Relaxed structures: YTiN2

In YTiN2, every Y atom was replaced by La or Lu. Each began in the structure of YTiN2, and the atoms and the lattice relaxed within its symmetry.

YTiN2 (R-3m), relaxed in PBEsol (our DFT code):
{"group": "R-3m", "cell": {"a": 3.17, "c": 15.804}, "sites": [["N", "6c", 0, 0, 0.2391], ["Ti", "3b", 0, 0, 0.5], ["Y", "3a", 0, 0, 0]]}

YTiN2 (R-3m), relaxed in AM05 (VASP):
{"group": "R-3m", "cell": {"a": 3.17, "c": 15.792}, "sites": [["N", "6c", 0, 0, 0.2393], ["Ti", "3b", 0, 0, 0.5], ["Y", "3a", 0, 0, 0]]}

YTiN2 (R-3m), relaxed in r2SCAN-L (VASP):
{"group": "R-3m", "cell": {"a": 3.2, "c": 15.888}, "sites": [["N", "6c", 0, 0, 0.2395], ["Ti", "3b", 0, 0, 0.5], ["Y", "3a", 0, 0, 0]]}

YTiN2 (R-3m), relaxed in r2SCAN+SOC (our DFT code):
{"group": "R-3m", "cell": {"a": 3.196, "c": 15.906}, "sites": [["N", "6c", 0, 0, 0.2393], ["Ti", "3b", 0, 0, 0.5], ["Y", "3a", 0, 0, 0]]}

YTiN2 (R-3m), relaxed in HSE03 (our DFT code):
{"group": "R-3m", "cell": {"a": 3.177, "c": 15.863}, "sites": [["N", "6c", 0, 0, 0.2389], ["Ti", "3b", 0, 0, 0.5], ["Y", "3a", 0, 0, 0]]}

YTiN2 (R-3m), relaxed in HSE06 (our DFT code):
{"group": "R-3m", "cell": {"a": 3.175, "c": 15.857}, "sites": [["N", "6c", 0, 0, 0.2389], ["Ti", "3b", 0, 0, 0.5], ["Y", "3a", 0, 0, 0]]}

LaTiN2 (R-3m), relaxed in PBEsol (our DFT code):
{"group": "R-3m", "cell": {"a": 3.197, "c": 17.117}, "sites": [["La", "3a", 0, 0, 0], ["N", "6c", 0, 0, 0.2312], ["Ti", "3b", 0, 0, 0.5]]}

LaTiN2 (R-3m), relaxed in AM05 (VASP):
{"group": "R-3m", "cell": {"a": 3.2, "c": 17.074}, "sites": [["La", "3a", 0, 0, 0], ["N", "6c", 0, 0, 0.2315], ["Ti", "3b", 0, 0, 0.5]]}

LaTiN2 (R-3m), relaxed in r2SCAN-L (VASP):
{"group": "R-3m", "cell": {"a": 3.24, "c": 17.176}, "sites": [["La", "3a", 0, 0, 0], ["N", "6c", 0, 0, 0.2313], ["Ti", "3b", 0, 0, 0.5]]}

LaTiN2 (R-3m), relaxed in r2SCAN+SOC (our DFT code):
{"group": "R-3m", "cell": {"a": 3.228, "c": 17.244}, "sites": [["La", "3a", 0, 0, 0], ["N", "6c", 0, 0, 0.231], ["Ti", "3b", 0, 0, 0.5]]}

LaTiN2 (R-3m), relaxed in HSE06 (our DFT code):
{"group": "R-3m", "cell": {"a": 3.204, "c": 17.203}, "sites": [["La", "3a", 0, 0, 0], ["N", "6c", 0, 0, 0.2306], ["Ti", "3b", 0, 0, 0.5]]}

LuTiN2 (R-3m), relaxed in PBEsol (our DFT code):
{"group": "R-3m", "cell": {"a": 3.129, "c": 15.459}, "sites": [["Lu", "3a", 0, 0, 0], ["N", "6c", 0, 0, 0.242], ["Ti", "3b", 0, 0, 0.5]]}

LuTiN2 (R-3m), relaxed in AM05 (VASP):
{"group": "R-3m", "cell": {"a": 3.132, "c": 15.472}, "sites": [["Lu", "3a", 0, 0, 0], ["N", "6c", 0, 0, 0.242], ["Ti", "3b", 0, 0, 0.5]]}

LuTiN2 (R-3m), relaxed in r2SCAN-L (VASP):
{"group": "R-3m", "cell": {"a": 3.161, "c": 15.593}, "sites": [["Lu", "3a", 0, 0, 0], ["N", "6c", 0, 0, 0.2422], ["Ti", "3b", 0, 0, 0.5]]}

LuTiN2 (R-3m), relaxed in r2SCAN+SOC (our DFT code):
{"group": "R-3m", "cell": {"a": 3.15, "c": 15.55}, "sites": [["Lu", "3a", 0, 0, 0], ["N", "6c", 0, 0, 0.2424], ["Ti", "3b", 0, 0, 0.5]]}

LuTiN2 (R-3m), relaxed in HSE03 (our DFT code):
{"group": "R-3m", "cell": {"a": 3.144, "c": 15.584}, "sites": [["Lu", "3a", 0, 0, 0], ["N", "6c", 0, 0, 0.2414], ["Ti", "3b", 0, 0, 0.5]]}

LuTiN2 (R-3m), relaxed in HSE06 (our DFT code):
{"group": "R-3m", "cell": {"a": 3.142, "c": 15.578}, "sites": [["Lu", "3a", 0, 0, 0], ["N", "6c", 0, 0, 0.2413], ["Ti", "3b", 0, 0, 0.5]]}

LuTiN2 (R-3m), held on the lattice of YTiN2, relaxed in r2SCAN (our DFT code):
{"group": "R-3m", "cell": {"a": 3.196, "c": 15.905}, "sites": [["Lu", "3a", 0, 0, 0], ["N", "6c", 0, 0, 0.2425], ["Ti", "3b", 0, 0, 0.5]]}

LuTiN2 (R-3m), held on the lattice of YTiN2, relaxed in PBEsol (our DFT code):
{"group": "R-3m", "cell": {"a": 3.17, "c": 15.805}, "sites": [["Lu", "3a", 0, 0, 0], ["N", "6c", 0, 0, 0.2422], ["Ti", "3b", 0, 0, 0.5]]}

LuTiN2 (R-3m), held on the lattice of YTiN2, relaxed in AM05 (VASP):
{"group": "R-3m", "cell": {"a": 3.169, "c": 15.793}, "sites": [["Lu", "3a", 0, 0, 0], ["N", "6c", 0, 0, 0.2421], ["Ti", "3b", 0, 0, 0.5]]}

LuTiN2 (R-3m), held on the lattice of YTiN2, relaxed in r2SCAN-L (VASP):
{"group": "R-3m", "cell": {"a": 3.2, "c": 15.888}, "sites": [["Lu", "3a", 0, 0, 0], ["N", "6c", 0, 0, 0.2424], ["Ti", "3b", 0, 0, 0.5]]}

LuTiN2 (R-3m), held on the lattice of YTiN2, relaxed in r2SCAN+SOC (our DFT code):
{"group": "R-3m", "cell": {"a": 3.196, "c": 15.906}, "sites": [["Lu", "3a", 0, 0, 0], ["N", "6c", 0, 0, 0.2426], ["Ti", "3b", 0, 0, 0.5]]}

LuTiN2 (R-3m), held on the lattice of YTiN2, relaxed in HSE06 (our DFT code):
{"group": "R-3m", "cell": {"a": 3.175, "c": 15.856}, "sites": [["Lu", "3a", 0, 0, 0], ["N", "6c", 0, 0, 0.2415], ["Ti", "3b", 0, 0, 0.5]]}
